Crystal record: C2H6Te6 (P21/c)

C2H6Te6 was modelled from C2H6O6 (P21/c) by replacing O by Te.

Our DFT code relaxed the cell in r2SCAN+D3(BJ), with our DFT code's soft PAW datasets, plane waves to 500 eV, Gaussian smearing of 0.1 eV. That geometry also served for the hybrid HSE06+D3(BJ) (our DFT code). A copy was also relaxed with rVV10 (our DFT code).

Computing times, on virtual CPUs of a shared AMD EPYC server
Method | k-points | One run
r2SCAN+D3(BJ) (our DFT code) | 4×6×2 | 2.5 min on 2 CPUs
r2SCAN+D3(BJ) (GPAW) | 4×6×2 | not given
rVV10 (our DFT code) | 4×6×2 | 1.7 min on 2 CPUs
r2SCAN+D3(BJ)-ATM (our DFT code) | 4×6×2 | 81 s on 2 CPUs
MS1 (VASP) | 4×6×2 | not given
HSE06+D3(BJ) (our DFT code) | 4×6×2 | 1.7 min on 8 CPUs
One run is the wall time to compute the 28-atom cell from scratch, at fixed geometry with those k-points, plus any analysis of its bands, orbitals and charges, which differs between methods.

An atom moved by 1.5 Å as the cell relaxed, so its bonds may not be those that it was built with. The cell's proportions changed by 63% as it relaxed. The formation energy's elemental references include diamond-cubic C. HSE06+D3(BJ) tends to make a metal's bands too wide and its moments too large, so a GGA is often nearer to measurement. The density of states is a broadened average over interpolated bands, and can be 20% or more from the value at the Fermi level itself.

Monoclinic, P21/c (No. 14), with a = 10.177 Å, b = 3.703 Å, c = 16.285 Å, β = 101.7°
H 4e (0.1410, 0.789, 0.1977), 4e (0.3434, 0.217, 0.3962), 4e (0.4801, 0.335, 0.1260)
C 4e (0.0480, 0.958, 0.0347)
Te 4e (0.0179, 0.361, 0.3527), 4e (0.2500, 0.935, 0.0313), 4e (0.3858, 0.019, 0.3123)

In r2SCAN+D3(BJ) it is unstable against its elements.

Property | r2SCAN+D3(BJ) | HSE06+D3(BJ) | rVV10
Formation energy (eV/atom) | 0.450 | n/a | 0.450
Volume per atom (Å³) | 21.46 | n/a | 21.67
Density of states within 0.4 eV of E_F (states/eV per atom) | 0.21 | 0.16 | 0.25

It has no band gap in r2SCAN+D3(BJ), and the states at the Fermi level are mainly Te p. It has none in HSE06+D3(BJ) either.